Relaxed structures: Sc4NS

In Sc4NS, one N atom in 6 was replaced by B or Cl. All runs used one cell of 36 atoms, in which the atoms and the lattice relaxed.

Sc4NS (C2/m), relaxed in HSE12s:
{"group": "C2/m", "cell": {"a": 10.936, "b": 3.348, "c": 6.06, "beta": 98.66}, "sites": [["N", "2a", 0, 0, 0], ["S", "2d", 0, 0.5, 0.5], ["Sc", "4i", 0.1146, 0.5, 0.8905], ["Sc", "4i", 0.1241, 0, 0.3276]]}

B substituting for N in Sc4NS (C2/m), 1 in 6, relaxed in r2SCAN:
{"group": "C2/m", "cell": {"a": 14.868, "b": 10.214, "c": 11.055, "beta": 126.65}, "sites": [["B", "2a", 0, 0, 0], ["N", "2d", 0, 0.5, 0.5], ["N", "4g", 0, 0.3366, 0], ["N", "4h", 0, 0.1653, 0.5], ["S", "4i", 0.2497, 0, 0.7499], ["S", "8j", 0.2484, 0.3327, 0.7491], ["Sc", "4i", 0.0505, 0, 0.6668], ["Sc", "4i", 0.0509, 0.5, 0.1664], ["Sc", "4i", 0.1663, 0.5, 0.542], ["Sc", "4i", 0.1754, 0, 0.046], ["Sc", "8j", 0.0501, 0.333, 0.6652], ["Sc", "8j", 0.0533, 0.1738, 0.172], ["Sc", "8j", 0.1668, 0.1669, 0.5441], ["Sc", "8j", 0.1674, 0.334, 0.0432]]}

B substituting for N in Sc4NS (C2/m), 1 in 6, relaxed in PBEsol:
{"group": "C2/m", "cell": {"a": 14.697, "b": 10.108, "c": 10.924, "beta": 126.57}, "sites": [["B", "2a", 0, 0, 0], ["N", "2d", 0, 0.5, 0.5], ["N", "4g", 0, 0.3365, 0], ["N", "4h", 0, 0.1656, 0.5], ["S", "4i", 0.2497, 0, 0.7504], ["S", "8j", 0.2487, 0.333, 0.7495], ["Sc", "4i", 0.0505, 0, 0.6669], ["Sc", "4i", 0.0513, 0.5, 0.1668], ["Sc", "4i", 0.1673, 0.5, 0.5428], ["Sc", "4i", 0.1759, 0, 0.0452], ["Sc", "8j", 0.0504, 0.3332, 0.6655], ["Sc", "8j", 0.0535, 0.1741, 0.1727], ["Sc", "8j", 0.1676, 0.1669, 0.5446], ["Sc", "8j", 0.1676, 0.3337, 0.0431]]}

B substituting for N in Sc4NS (C2/m), 1 in 6, relaxed in HSE06:
{"group": "C2/m", "cell": {"a": 14.859, "b": 10.18, "c": 11.041, "beta": 126.72}, "sites": [["B", "2a", 0, 0, 0], ["N", "2d", 0, 0.5, 0.5], ["N", "4g", 0, 0.3365, 0], ["N", "4h", 0, 0.165, 0.5], ["S", "4i", 0.2496, 0, 0.7498], ["S", "8j", 0.2484, 0.3326, 0.7491], ["Sc", "4i", 0.0505, 0, 0.6666], ["Sc", "4i", 0.0511, 0.5, 0.1662], ["Sc", "4i", 0.1658, 0.5, 0.5423], ["Sc", "4i", 0.175, 0, 0.0467], ["Sc", "8j", 0.05, 0.3328, 0.665], ["Sc", "8j", 0.0532, 0.1736, 0.1716], ["Sc", "8j", 0.1665, 0.167, 0.5446], ["Sc", "8j", 0.1674, 0.3342, 0.0438]]}

B substituting for N in Sc4NS (C2/m), 1 in 6, relaxed in HSE12s:
{"group": "C2/m", "cell": {"a": 14.882, "b": 10.168, "c": 11.042, "beta": 126.78}, "sites": [["B", "2a", 0, 0, 0], ["N", "2d", 0, 0.5, 0.5], ["N", "4g", 0, 0.3367, 0], ["N", "4h", 0, 0.165, 0.5], ["S", "4i", 0.2497, 0, 0.75], ["S", "8j", 0.2483, 0.3325, 0.749], ["Sc", "4i", 0.051, 0, 0.6669], ["Sc", "4i", 0.0515, 0.5, 0.1664], ["Sc", "4i", 0.1656, 0.5, 0.5421], ["Sc", "4i", 0.1748, 0, 0.0465], ["Sc", "8j", 0.0504, 0.3327, 0.6652], ["Sc", "8j", 0.0537, 0.1737, 0.1718], ["Sc", "8j", 0.1662, 0.1668, 0.5442], ["Sc", "8j", 0.1672, 0.3341, 0.0434]]}

Cl substituting for N in Sc4NS (C2/m), 1 in 6, relaxed in r2SCAN:
{"group": "C2/m", "cell": {"a": 14.925, "b": 10.26, "c": 11.022, "beta": 126.9}, "sites": [["Cl", "2a", 0, 0, 0], ["N", "2d", 0, 0.5, 0.5], ["N", "4g", 0, 0.3356, 0], ["N", "4h", 0, 0.1649, 0.5], ["S", "4i", 0.2496, 0, 0.7484], ["S", "8j", 0.2498, 0.1665, 0.2524], ["Sc", "4i", 0.0506, 0.5, 0.167], ["Sc", "4i", 0.052, 0, 0.6686], ["Sc", "4i", 0.1647, 0.5, 0.539], ["Sc", "4i", 0.1885, 0, 0.0508], ["Sc", "8j", 0.0526, 0.3338, 0.6666], ["Sc", "8j", 0.0558, 0.1886, 0.1811], ["Sc", "8j", 0.1655, 0.1674, 0.5427], ["Sc", "8j", 0.1677, 0.3343, 0.0441]]}

Cl substituting for N in Sc4NS (C2/m), 1 in 6, relaxed in PBEsol:
{"group": "C2/m", "cell": {"a": 14.707, "b": 10.166, "c": 10.892, "beta": 126.69}, "sites": [["Cl", "2a", 0, 0, 0], ["N", "2d", 0, 0.5, 0.5], ["N", "4g", 0, 0.3361, 0], ["N", "4h", 0, 0.165, 0.5], ["S", "4i", 0.2497, 0, 0.7488], ["S", "8j", 0.2499, 0.3335, 0.7472], ["Sc", "4i", 0.0503, 0.5, 0.1667], ["Sc", "4i", 0.0517, 0, 0.6682], ["Sc", "4i", 0.1659, 0.5, 0.5399], ["Sc", "4i", 0.1891, 0, 0.052], ["Sc", "8j", 0.0523, 0.3339, 0.6663], ["Sc", "8j", 0.0552, 0.1874, 0.1797], ["Sc", "8j", 0.1668, 0.167, 0.5434], ["Sc", "8j", 0.1689, 0.3339, 0.0452]]}

Cl substituting for N in Sc4NS (C2/m), 1 in 6, relaxed in HSE06:
{"group": "C2/m", "cell": {"a": 14.962, "b": 10.216, "c": 10.977, "beta": 126.97}, "sites": [["Cl", "2a", 0, 0, 0], ["N", "2d", 0, 0.5, 0.5], ["N", "4g", 0, 0.335, 0], ["N", "4h", 0, 0.1648, 0.5], ["S", "4i", 0.2494, 0, 0.7494], ["S", "8j", 0.25, 0.3334, 0.7479], ["Sc", "4i", 0.0517, 0.5, 0.1676], ["Sc", "4i", 0.0526, 0, 0.6691], ["Sc", "4i", 0.1639, 0.5, 0.5392], ["Sc", "4i", 0.1868, 0, 0.0507], ["Sc", "8j", 0.0532, 0.3341, 0.6671], ["Sc", "8j", 0.0572, 0.1889, 0.1817], ["Sc", "8j", 0.1648, 0.1673, 0.5433], ["Sc", "8j", 0.1661, 0.3346, 0.0428]]}

Cl substituting for N in Sc4NS (C2/m), 1 in 6, relaxed in HSE12s:
{"group": "C2/m", "cell": {"a": 15.029, "b": 10.187, "c": 10.98, "beta": 127.17}, "sites": [["Cl", "2a", 0, 0, 0], ["N", "2d", 0, 0.5, 0.5], ["N", "4g", 0, 0.3349, 0], ["N", "4h", 0, 0.1647, 0.5], ["S", "4i", 0.2495, 0, 0.7497], ["S", "8j", 0.2499, 0.1665, 0.2518], ["Sc", "4i", 0.0528, 0.5, 0.1682], ["Sc", "4i", 0.0535, 0, 0.6697], ["Sc", "4i", 0.1633, 0.5, 0.5385], ["Sc", "4i", 0.186, 0, 0.0495], ["Sc", "8j", 0.0542, 0.3338, 0.6677], ["Sc", "8j", 0.0584, 0.1892, 0.1828], ["Sc", "8j", 0.1644, 0.1673, 0.5429], ["Sc", "8j", 0.1655, 0.3344, 0.0419]]}
